LaFe4B4 (P42/n)

The starting structure is that of LaOs2Ir2B4 (P42), with Os replaced by Fe, and Ir replaced by Fe.

VASP relaxed the atoms and the lattice in PBE, with PBE PAW potentials (B, Fe_pv, La), a 520 eV cutoff, Gaussian smearing of 0.1 eV and 4×4×7 k-points along the computed cell's own vectors. The spins are collinear and spin–orbit coupling is left out, so no moment has an orbital part. An atom's moment is the part within a sphere round it, so the atoms' moments needn't add up to the cell's. In a test, a search of spin orders like the one below ended with antiparallel spins for three in four known antiferromagnets, and with parallel ones for seven in eight ferromagnets.

Computing times, on virtual CPUs of a shared server
Method | k-points | Work | Runs | Total CPU time
PBE (VASP) | 4×4×7 | 1 cell of 18 atoms, relaxed | 4 | 76 min
A total includes any relaxation, mostly from another method's geometry, and further runs for band edges, spin states, other properties or references, whose cells and meshes can differ.

The PBE formation energy is against the pure elements, each relaxed by the same method, and has no fitted corrections. In a test on known compounds, such values lay typically 0.05 eV per atom from measured enthalpies, and over 0.18 in one case of ten. It doesn't show whether the crystal is stable against other compounds.

The crystal is tetragonal, P42/n (No. 86, origin choice 1), with a = 7.107 Å, c = 3.805 Å. These and the sites are of the conventional cell, and the computed one has 18 atoms.

Element | Site | Position | Spin moment in PBE (μB)
B | 8g | 0.3349, 0.2009, 0.1055 | −0.01
Fe | 8g | 0.6120, 0.1303, 0.1060 | 0.09
La | 2a | 0, 0, 0 | −0.01

Property | Method and value
Net spin moment of the 18-atom cell | PBE gives 0.63 μB
Formation energy | PBE gives −0.421 eV/atom
Volume | PBE gives 10.68 Å³ per atom

In PBE the state given has no atom with a moment of 0.1 μB or more, and no gap or one of under 0.1 eV. Its spins started with sizes of 3 μB on Fe. The crystal was first relaxed from a start with parallel spins, and two other patterns of signs were then tried at that geometry. The first state is the one given. The nearest other had no atom with a moment of 0.1 μB or more, with a net moment of 0.00 μB for this cell, and lay within 1 meV per atom of Fe of it, above or below. So small a difference leaves the true order open. The relaxation kept the symmetry of the atoms and their starting spins. Any distortions of under 0.02 Å were then averaged out. The crystal started in the space group P42 and ended in P42/n.